Relaxed structures: PbPd3S4

In PbPd3S4, every S atom was replaced by Se or Te. Each began in the structure of PbPd3S4, and the atoms and the lattice relaxed within its symmetry.

PbPd3Se4 (Pmmm), held on the lattice of PbPd3S4, relaxed in LDA (Quantum ESPRESSO):
{"group": "Pmmm", "cell": {"a": 3.44, "b": 3.621, "c": 13.073}, "sites": [["Pb", "1g", 0, 0.5, 0.5], ["Pd", "1e", 0, 0.5, 0], ["Pd", "2s", 0.5, 0, 0.2317], ["Se", "2q", 0, 0, 0.113], ["Se", "2q", 0, 0, 0.3501]]}
